Relaxed structures: V

Films of V with (110) faces were cut to different thicknesses. Each has the bulk's composition, and bare surfaces. The in-plane lattice was held at the bulk's, and all atoms relaxed.

V (Im-3m), relaxed in vdW-DF-C09 (SIESTA):
{"group": "Im-3m", "cell": {"a": 2.969}, "sites": [["V", "2a", 0, 0, 0]]}

The (110) surface of V (Im-3m), 4.2 Å film, relaxed in PBEsol (Quantum ESPRESSO):
2
Lattice="2.561 0 0 -0.8537 2.4145 0 0 0 15.0921" pbc="T T F"
V 0.854 1.207 6.617
V 0 0 8.476

The (110) surface of V (Im-3m), 4.2 Å film, relaxed in vdW-DF-C09 (SIESTA):
2
Lattice="2.5712 0 0 -0.8571 2.4241 0 0 0 15.0921" pbc="T T F"
V 0.857 1.212 6.608
V 0 0 8.484

The (110) surface of V (Im-3m), 8.4 Å film, relaxed in PBEsol (Quantum ESPRESSO):
4
Lattice="2.561 0 0 -0.8537 2.4145 0 0 0 19.2764" pbc="T T F"
V 0.854 1.207 6.626
V 0 0 8.589
V 0.854 1.207 10.688
V 0 0 12.65

The (110) surface of V (Im-3m), 8.4 Å film, relaxed in vdW-DF-C09 (SIESTA):
4
Lattice="2.5712 0 0 -0.8571 2.4241 0 0 0 19.2764" pbc="T T F"
V 0.857 1.212 6.611
V 0 0 8.586
V 0.857 1.212 10.691
V 0 0 12.665

The (110) surface of V (Im-3m), 12.6 Å film, relaxed in PBEsol (Quantum ESPRESSO):
6
Lattice="2.561 0 0 -0.8537 2.4145 0 0 0 23.4607" pbc="T T F"
V 0.854 1.207 6.628
V 0 0 8.601
V 0.854 1.207 10.695
V 0 0 12.765
V 0.854 1.207 14.859
V 0 0 16.833

The (110) surface of V (Im-3m), 12.6 Å film, relaxed in vdW-DF-C09 (SIESTA):
6
Lattice="2.5712 0 0 -0.8571 2.4241 0 0 0 23.4607" pbc="T T F"
V 0.857 1.212 6.608
V 0 0 8.59
V 0.857 1.212 10.692
V 0 0 12.768
V 0.857 1.212 14.87
V 0 0 16.852

The (110) surface of V (Im-3m), 16.7 Å film, relaxed in PBEsol (Quantum ESPRESSO):
8
Lattice="2.561 0 0 -0.8537 2.4145 0 0 0 27.6449" pbc="T T F"
V 0.854 1.207 6.629
V 0 0 8.6
V 0.854 1.207 10.695
V 0 0 12.775
V 0.854 1.207 14.87
V 0 0 16.95
V 0.854 1.207 19.045
V 0 0 21.016

The (110) surface of V (Im-3m), 16.7 Å film, relaxed in vdW-DF-C09 (SIESTA):
8
Lattice="2.5712 0 0 -0.8571 2.4241 0 0 0 27.6449" pbc="T T F"
V 0.857 1.212 6.602
V 0 0 8.583
V 0.857 1.212 10.685
V 0 0 12.771
V 0.857 1.212 14.874
V 0 0 16.96
V 0.857 1.212 19.062
V 0 0 21.043
